Relaxed structures: Pd2Au8Ag

In Pd2Au8Ag, a fraction x of the Au atoms was replaced by Pt. Every composition used one cell of 11 atoms with 8 of these sites, and the atoms and the lattice relaxed.

Pd2Au8Ag (C2/m), relaxed in PBEsol (GPAW):
{"group": "C2/m", "cell": {"a": 14.586, "b": 4.063, "c": 6.43, "beta": 105.64}, "sites": [["Ag", "2a", 0, 0, 0], ["Au", "4i", 0.0466, 0.5, 0.7286], ["Au", "4i", 0.0939, 0, 0.4566], ["Au", "4i", 0.1384, 0.5, 0.189], ["Au", "4i", 0.1826, 0, 0.9112], ["Pd", "4i", 0.2272, 0.5, 0.6359]]}

Pd2PtAu7Ag (Cm), relaxed in PBEsol (GPAW):
{"group": "Cm", "cell": {"a": 14.533, "b": 4.044, "c": 6.385, "beta": 105.14}, "sites": [["Ag", "2a", 0.0009, 0, 0.0026], ["Au", "2a", 0.0477, 0.5, 0.7255], ["Au", "2a", 0.1374, 0.5, 0.1916], ["Au", "2a", 0.182, 0, 0.9077], ["Au", "2a", 0.3168, 0.5, 0.0889], ["Au", "2a", 0.3623, 0, 0.8118], ["Au", "2a", 0.4075, 0.5, 0.5439], ["Au", "2a", 0.4542, 0, 0.273], ["Pd", "2a", 0.2268, 0.5, 0.6332], ["Pd", "2a", 0.271, 0, 0.3648], ["Pt", "2a", 0.0933, 0, 0.4571]]}

Pd2Pt5Au3Ag (Cm), relaxed in PBEsol (GPAW):
{"group": "Cm", "cell": {"a": 14.403, "b": 3.978, "c": 6.19, "beta": 103.72}, "sites": [["Ag", "2a", 0.4996, 0.5, 0.9998], ["Au", "2a", 0.0454, 0.5, 0.7292], ["Au", "2a", 0.0927, 0, 0.4531], ["Au", "2a", 0.319, 0.5, 0.089], ["Pd", "2a", 0.2274, 0.5, 0.6386], ["Pd", "2a", 0.2734, 0, 0.366], ["Pt", "2a", 0.1379, 0.5, 0.1819], ["Pt", "2a", 0.1847, 0, 0.9176], ["Pt", "2a", 0.3608, 0, 0.8071], ["Pt", "2a", 0.406, 0.5, 0.5438], ["Pt", "2a", 0.4533, 0, 0.2739]]}

Pd2Pt7AuAg (Cm), relaxed in PBEsol (GPAW):
{"group": "Cm", "cell": {"a": 14.27, "b": 3.905, "c": 6.216, "beta": 104.39}, "sites": [["Ag", "2a", 0, 0, 0.0015], ["Au", "2a", 0.4535, 0, 0.2729], ["Pd", "2a", 0.2269, 0.5, 0.634], ["Pd", "2a", 0.274, 0, 0.3623], ["Pt", "2a", 0.0474, 0.5, 0.7284], ["Pt", "2a", 0.094, 0, 0.4576], ["Pt", "2a", 0.139, 0.5, 0.1884], ["Pt", "2a", 0.1811, 0, 0.9109], ["Pt", "2a", 0.3139, 0.5, 0.0808], ["Pt", "2a", 0.3614, 0, 0.8123], ["Pt", "2a", 0.4088, 0.5, 0.5509]]}

Pd2Pt8Ag (C2/m), relaxed in PBEsol (GPAW):
{"group": "C2/m", "cell": {"a": 14.178, "b": 3.899, "c": 6.196, "beta": 104.92}, "sites": [["Ag", "2a", 0, 0, 0], ["Pd", "4i", 0.2256, 0.5, 0.6348], ["Pt", "4i", 0.0464, 0.5, 0.7237], ["Pt", "4i", 0.0916, 0, 0.4515], ["Pt", "4i", 0.1373, 0.5, 0.1838], ["Pt", "4i", 0.1825, 0, 0.9121]]}
